Relaxed structures: Rb3AuO2

In Rb3AuO2, every Au atom was replaced by Cu, Ag or In. Each began in the structure of Rb3AuO2, and the atoms and the lattice relaxed within its symmetry.

Rb3InO2 (R-3c), held on the lattice of Rb3AuO2, relaxed in PBE (VASP):
{"group": "R-3c", "cell": {"a": 8.344, "c": 15.708}, "sites": [["In", "6b", 0, 0, 0], ["O", "12c", 0, 0, 0.1386], ["Rb", "18e", 0, 0.2488, 0.25]]}
